Relaxed structures: PbI2

Sheets with different numbers of (0001) layers were taken from layered PbI2, stacked as in the bulk. Each sheet stands free in vacuum, and its atoms and in-plane lattice relaxed.

PbI2 (R-3m), relaxed in PBE+D3(BJ):
{"group": "R-3m", "cell": {"a": 4.553, "c": 21.156}, "sites": [["I", "6c", 0, 0, 0.2439], ["Pb", "3a", 0, 0, 0]]}

A sheet of PbI2 (R-3m), 1 layer, relaxed in PBE+D3(BJ):
3
Lattice="4.5494 0 0 -2.2747 3.9399 0 0 0 16.7863" pbc="T T F"
I 0 2.627 6.487
Pb 0 0 8.393
I 2.275 1.313 10.299

A sheet of PbI2 (R-3m), 2 layers, relaxed in PBE+D3(BJ):
6
Lattice="4.5522 0 0 -2.2761 3.9423 0 0 0 23.8392" pbc="T T F"
I 0 2.628 6.486
Pb 0 0 8.388
I 2.276 1.314 10.284
I 0 0 13.555
Pb 2.276 1.314 15.451
I 0 2.628 17.353

A sheet of PbI2 (R-3m), 3 layers, relaxed in PBE+D3(BJ):
9
Lattice="4.5534 0 0 -2.2767 3.9434 0 0 0 30.892" pbc="T T F"
I 0 2.629 6.49
Pb 0 0 8.391
I 2.277 1.314 10.287
I 0 0 13.554
Pb 2.277 1.314 15.446
I 0 2.629 17.338
I 2.277 1.314 20.605
Pb 0 2.629 22.501
I 0 0 24.402
